Relaxed structures: Ta2V3Ni

One point defect at a time was put into Ta2V3Ni: Ta-on-V antisite; Ni vacancy. The perfect cell has 24 atoms. Its lattice was held, and the atoms relaxed.

Ta2V3Ni (R-3m), relaxed in r2SCAN:
{"group": "R-3m", "cell": {"a": 4.902, "c": 12.409}, "sites": [["Ni", "3a", 0, 0, 0], ["Ta", "6c", 0, 0, 0.372], ["V", "9d", 0, 0.5, 0.5]]}

A neutral Ta-on-V antisite in Ta2V3Ni (R-3m), 24-atom cell, relaxed in r2SCAN:
{"group": "C2/m", "cell": {"a": 10.024, "b": 9.804, "c": 7.011, "beta": 91.77}, "sites": [["Ni", "4h", 0, 0.2519, 0.5], ["Ni", "4i", 0.2474, 0.5, 0.9943], ["Ta", "2a", 0, 0, 0], ["Ta", "4i", 0.1207, 0.5, 0.6266], ["Ta", "4i", 0.1225, 0, 0.625], ["Ta", "8j", 0.128, 0.2522, 0.8704], ["V", "2b", 0, 0.5, 0], ["V", "4f", 0.25, 0.25, 0.5], ["V", "8j", 0.1248, 0.3781, 0.2478], ["V", "8j", 0.1298, 0.1302, 0.2593]]}

A neutral Ta-on-V antisite in Ta2V3Ni (R-3m), 24-atom cell, relaxed in PBEsol:
{"group": "C2/m", "cell": {"a": 9.978, "b": 9.728, "c": 6.968, "beta": 92.04}, "sites": [["Ni", "4h", 0, 0.2516, 0.5], ["Ni", "4i", 0.2469, 0.5, 0.9948], ["Ta", "2a", 0, 0, 0], ["Ta", "4i", 0.1207, 0.5, 0.6266], ["Ta", "4i", 0.1226, 0, 0.625], ["Ta", "8j", 0.1281, 0.2521, 0.8703], ["V", "2b", 0, 0.5, 0], ["V", "4f", 0.25, 0.25, 0.5], ["V", "8j", 0.1247, 0.3776, 0.2482], ["V", "8j", 0.13, 0.1298, 0.2588]]}

A neutral Ni vacancy in Ta2V3Ni (R-3m), 24-atom cell, relaxed in r2SCAN:
{"group": "R-3m", "cell": {"a": 9.804, "c": 12.409}, "sites": [["Ni", "9e", 0, 0.5, 0], ["Ta", "6c", 0, 0, 0.3704], ["Ta", "18h", 0.011, 0.5055, 0.3736], ["V", "18g", 0, 0.2515, 0.5], ["V", "18h", 0.0833, 0.1666, 0.1559]]}

A neutral Ni vacancy in Ta2V3Ni (R-3m), 24-atom cell, relaxed in PBEsol:
{"group": "R-3m", "cell": {"a": 9.728, "c": 12.372}, "sites": [["Ni", "9e", 0, 0.5, 0], ["Ta", "6c", 0, 0, 0.3705], ["Ta", "18h", 0.0107, 0.5054, 0.3735], ["V", "18g", 0, 0.2512, 0.5], ["V", "18h", 0.0834, 0.1668, 0.1563]]}
